Relaxed structures: GaAl6As7

Shear strain was applied to GaAl6As7 between [0001] and [1-100]. The strain is the decrease of the right angle between them, in hundredths of a radian. Indices refer to the conventional cell of the ordered crystal (R3m). On the cubic axes of the simpler crystal in which Al and Ga aren't told apart, [0001] is of the type <111> and [1-100] is of the type <211>. Only the atoms relaxed in the strained cells.

GaAl6As7 (R3m), +1.12% shear strain between [0001] and [1-100], relaxed in PBE (VASP):
{"group": "Cm", "cell": {"a": 7.026, "b": 4.056, "c": 23.257, "beta": 95.14}, "sites": [["Al", "2a", 0.0711, 0.5, 0.7144], ["Al", "2a", 0.2139, 0.5, 0.1427], ["Al", "2a", 0.2853, 0, 0.8572], ["Al", "2a", 0.3566, 0.5, 0.5715], ["Al", "2a", 0.4282, 0, 0.2854], ["Al", "2a", 0.4996, 0.5, 0.9999], ["As", "2a", 0.0361, 0, 0.1071], ["As", "2a", 0.1075, 0.5, 0.8215], ["As", "2a", 0.1789, 0, 0.5362], ["As", "2a", 0.2505, 0.5, 0.2499], ["As", "2a", 0.3218, 0, 0.9643], ["As", "2a", 0.3933, 0.5, 0.6787], ["As", "2a", 0.4646, 0, 0.3925], ["Ga", "2a", 0.1427, 0, 0.4287]]}

GaAl6As7 (R3m), +2.25% shear strain between [0001] and [1-100], relaxed in PBE (VASP):
{"group": "Cm", "cell": {"a": 7.026, "b": 4.056, "c": 23.232, "beta": 94.5}, "sites": [["Al", "2a", 0.0707, 0.5, 0.7144], ["Al", "2a", 0.2135, 0.5, 0.1427], ["Al", "2a", 0.2849, 0, 0.8572], ["Al", "2a", 0.3561, 0.5, 0.5715], ["Al", "2a", 0.4279, 0, 0.2854], ["Al", "2a", 0.4992, 0.5, 0.9999], ["As", "2a", 0.0365, 0, 0.1071], ["As", "2a", 0.1079, 0.5, 0.8215], ["As", "2a", 0.1791, 0, 0.5362], ["As", "2a", 0.2509, 0.5, 0.2499], ["As", "2a", 0.3222, 0, 0.9643], ["As", "2a", 0.3936, 0.5, 0.6787], ["As", "2a", 0.4651, 0, 0.3925], ["Ga", "2a", 0.1424, 0, 0.4287]]}

GaAl6As7 (R3m), +3.38% shear strain between [0001] and [1-100], relaxed in PBE (VASP):
{"group": "Cm", "cell": {"a": 7.027, "b": 4.056, "c": 23.207, "beta": 93.85}, "sites": [["Al", "2a", 0.0703, 0.5, 0.7144], ["Al", "2a", 0.2132, 0.5, 0.1427], ["Al", "2a", 0.2846, 0, 0.8572], ["Al", "2a", 0.3555, 0.5, 0.5715], ["Al", "2a", 0.4277, 0, 0.2854], ["Al", "2a", 0.4989, 0.5, 0.9999], ["As", "2a", 0.0369, 0, 0.1071], ["As", "2a", 0.1083, 0.5, 0.8215], ["As", "2a", 0.1792, 0, 0.5362], ["As", "2a", 0.2514, 0.5, 0.2499], ["As", "2a", 0.3226, 0, 0.9643], ["As", "2a", 0.394, 0.5, 0.6787], ["As", "2a", 0.4655, 0, 0.3925], ["Ga", "2a", 0.1421, 0, 0.4287]]}
